Crystal record: WCuSe2 (P63mc)

This crystal was built from NbCuSe2 (P63mc) by replacing Nb by W.

Method
Structure relaxed by r2SCAN in our DFT code. Relaxed separately: the hybrid HSE06 (our DFT code) and PBEsol (our DFT code).

Computing times, on virtual CPUs of a shared AMD EPYC server
Method | k-points | One run
r2SCAN (our DFT code) | 12×12×3 | 80 s on 1 CPU
r2SCAN (GPAW) | 12×12×3 | not given
PBEsol (our DFT code) | 12×12×3 | 51 s on 1 CPU
LAK (VASP) | 12×12×3 | not given
v2-sregTM (VASP) | 12×12×3 | not given
HSE06 (our DFT code) | 11×11×3 | 57 s on 8 CPUs
HISS (our DFT code) | 11×11×3 | 55 s on 8 CPUs
One run is the wall time to compute the 8-atom cell from scratch, at fixed geometry with those k-points, plus any analysis of its bands, orbitals and charges, which differs between methods.

A machine-learned potential finds that this structure, once disturbed, distorts and gains at least 64 meV per atom. HSE06 tends to make a metal's bands too wide and its moments too large, so a GGA is often nearer to measurement. The density of states is a broadened average over interpolated bands, and can be 20% or more from the value at the Fermi level itself.

Structure
The crystal is hexagonal (P63mc). Its primitive cell in JSON:
{"lattice_angstrom": [[3.3058, 0.0, 0.0], [-1.6529, 2.8629, 0.0], [0.0, 0.0, 15.1428]], "species": ["Cu", "Cu", "Se", "Se", "Se", "Se", "W", "W"], "fractional": [[0.3333, 0.6667, 0.9863], [0.6667, 0.3333, 0.4863], [0.3333, 0.6667, 0.6038], [0.6667, 0.3333, 0.1038], [0.3333, 0.6667, 0.8301], [0.6667, 0.3333, 0.3301], [0.3333, 0.6667, 0.2214], [0.6667, 0.3333, 0.7214]]}

Stability
At 0 K, PBEsol finds a vibration that is very soft or unstable.

Properties
Property | Method and value
Formation energy (eV/atom) | r2SCAN gives −0.017, HSE06 gives −0.082, PBEsol gives −0.040
Volume per atom (Å³) | r2SCAN gives 17.91, HSE06 gives 18.06, PBEsol gives 17.37
Density of states at E_F (states/eV per atom) | r2SCAN gives 0.40, HSE06 gives 0.29, PBEsol gives 0.39
Highest phonon at Γ (cm⁻¹) | PBEsol gives 279

It has no band gap in r2SCAN. It has none in HSE06 or HISS either.